NbMo2HfS8 (P-6m2)

NbMo2HfS8 was derived from NbMo2ReS8 (P-6m2; itself made from MoS2 by substitution) by replacing Re by Hf.

VASP relaxed the cell in PBE+D3(BJ), with PBE PAW potentials (S, Nb_sv, Mo_sv, Hf_pv), a 500 eV cutoff, Gaussian smearing of 0.1 eV.

Computing times, on virtual CPUs of a shared server
Method | k-points | One run
PBE+D3(BJ) (VASP) | 11×11×2 | 2.5 min on 6 CPUs
r2SCAN (VASP) | 11×11×2 | 24 min on 4 CPUs
One run is the wall time to compute the 12-atom cell from scratch, at fixed geometry with those k-points, plus any analysis of its bands, orbitals and charges, which differs between methods.

The density of states is a broadened average over interpolated bands, and can be 20% or more from the value at the Fermi level itself. The formation energy's elemental references include the S8 molecule.

Method | Formation energy (eV/atom) | Volume per atom (Å³) | Density of states within 0.4 eV of E_F (states/eV per atom)
PBE+D3(BJ) | −1.111 | 18.57 | 0.29

It has no band gap in PBE+D3(BJ), and the states at the Fermi level are mainly Nb d and S p.

The crystal is hexagonal (P-6m2). Its primitive cell in POSCAR format:
NbMo2HfS8
1.0
-1.6373 2.8358 0
-1.6373 -2.8358 0
0 0 23.9972
S Nb Mo Hf
8 1 2 1
Direct
0.3333 0.6667 0.9345
0 0 0.8154
0.3333 0.6667 0.0655
0 0 0.6885
0.3333 0.6667 0.4322
0 0 0.3115
0.3333 0.6667 0.5678
0 0 0.1846
0 0 0
0.3333 0.6667 0.752
0.3333 0.6667 0.248
0 0 0.5